Relaxed structures: W3ZrS7Te

Hydrostatic pressure was applied to W3ZrS7Te. The atoms and the lattice relaxed at each pressure.

W3ZrS7Te (P3m1), at 1 GPa, relaxed in r2SCAN+D3(BJ) (VASP):
{"group": "P3m1", "cell": {"a": 3.292, "c": 24.759}, "sites": [["S", "1b", "1/3", "2/3", 0.3053], ["S", "1b", "1/3", "2/3", 0.8137], ["S", "1b", "1/3", "2/3", 0.9364], ["S", "1c", "2/3", "1/3", 0.0553], ["S", "1c", "2/3", "1/3", 0.1875], ["S", "1c", "2/3", "1/3", 0.5712], ["S", "1c", "2/3", "1/3", 0.6939], ["Te", "1b", "1/3", "2/3", 0.4427], ["W", "1b", "1/3", "2/3", 0.6325], ["W", "1c", "2/3", "1/3", 0.3651], ["W", "1c", "2/3", "1/3", 0.875], ["Zr", "1b", "1/3", "2/3", 0.1215]]}

W3ZrS7Te (P3m1), at 1 GPa, relaxed in rev-vdW-DF2 (Quantum ESPRESSO):
{"group": "P3m1", "cell": {"a": 3.294, "c": 24.713}, "sites": [["S", "1b", "1/3", "2/3", 0.3042], ["S", "1b", "1/3", "2/3", 0.8132], ["S", "1b", "1/3", "2/3", 0.9373], ["S", "1c", "2/3", "1/3", 0.0545], ["S", "1c", "2/3", "1/3", 0.188], ["S", "1c", "2/3", "1/3", 0.5705], ["S", "1c", "2/3", "1/3", 0.6947], ["Te", "1b", "1/3", "2/3", 0.4438], ["W", "1b", "1/3", "2/3", 0.6326], ["W", "1c", "2/3", "1/3", 0.3647], ["W", "1c", "2/3", "1/3", 0.8753], ["Zr", "1b", "1/3", "2/3", 0.1213]]}

W3ZrS7Te (P3m1), at 2 GPa, relaxed in r2SCAN+D3(BJ) (VASP):
{"group": "P3m1", "cell": {"a": 3.282, "c": 24.474}, "sites": [["S", "1b", "1/3", "2/3", 0.3045], ["S", "1b", "1/3", "2/3", 0.813], ["S", "1b", "1/3", "2/3", 0.9371], ["S", "1c", "2/3", "1/3", 0.0544], ["S", "1c", "2/3", "1/3", 0.1882], ["S", "1c", "2/3", "1/3", 0.5705], ["S", "1c", "2/3", "1/3", 0.6947], ["Te", "1b", "1/3", "2/3", 0.4436], ["W", "1b", "1/3", "2/3", 0.6326], ["W", "1c", "2/3", "1/3", 0.3651], ["W", "1c", "2/3", "1/3", 0.875], ["Zr", "1b", "1/3", "2/3", 0.1214]]}

W3ZrS7Te (P3m1), at 2 GPa, relaxed in rev-vdW-DF2 (Quantum ESPRESSO):
{"group": "P3m1", "cell": {"a": 3.283, "c": 24.424}, "sites": [["S", "1b", "1/3", "2/3", 0.3034], ["S", "1b", "1/3", "2/3", 0.8124], ["S", "1b", "1/3", "2/3", 0.9381], ["S", "1c", "2/3", "1/3", 0.0536], ["S", "1c", "2/3", "1/3", 0.1887], ["S", "1c", "2/3", "1/3", 0.5697], ["S", "1c", "2/3", "1/3", 0.6955], ["Te", "1b", "1/3", "2/3", 0.4448], ["W", "1b", "1/3", "2/3", 0.6326], ["W", "1c", "2/3", "1/3", 0.3646], ["W", "1c", "2/3", "1/3", 0.8752], ["Zr", "1b", "1/3", "2/3", 0.1213]]}

W3ZrS7Te (P3m1), at 4 GPa, relaxed in r2SCAN+D3(BJ) (VASP):
{"group": "P3m1", "cell": {"a": 3.264, "c": 24.046}, "sites": [["S", "1b", "1/3", "2/3", 0.3033], ["S", "1b", "1/3", "2/3", 0.8118], ["S", "1b", "1/3", "2/3", 0.9383], ["S", "1c", "2/3", "1/3", 0.0531], ["S", "1c", "2/3", "1/3", 0.1892], ["S", "1c", "2/3", "1/3", 0.5694], ["S", "1c", "2/3", "1/3", 0.6959], ["Te", "1b", "1/3", "2/3", 0.445], ["W", "1b", "1/3", "2/3", 0.6327], ["W", "1c", "2/3", "1/3", 0.365], ["W", "1c", "2/3", "1/3", 0.875], ["Zr", "1b", "1/3", "2/3", 0.1213]]}

W3ZrS7Te (P3m1), at 4 GPa, relaxed in rev-vdW-DF2 (Quantum ESPRESSO):
{"group": "P3m1", "cell": {"a": 3.265, "c": 23.991}, "sites": [["S", "1b", "1/3", "2/3", 0.302], ["S", "1b", "1/3", "2/3", 0.8113], ["S", "1b", "1/3", "2/3", 0.9394], ["S", "1c", "2/3", "1/3", 0.0521], ["S", "1c", "2/3", "1/3", 0.1898], ["S", "1c", "2/3", "1/3", 0.5687], ["S", "1c", "2/3", "1/3", 0.6969], ["Te", "1b", "1/3", "2/3", 0.4462], ["W", "1b", "1/3", "2/3", 0.6327], ["W", "1c", "2/3", "1/3", 0.3645], ["W", "1c", "2/3", "1/3", 0.8754], ["Zr", "1b", "1/3", "2/3", 0.1211]]}
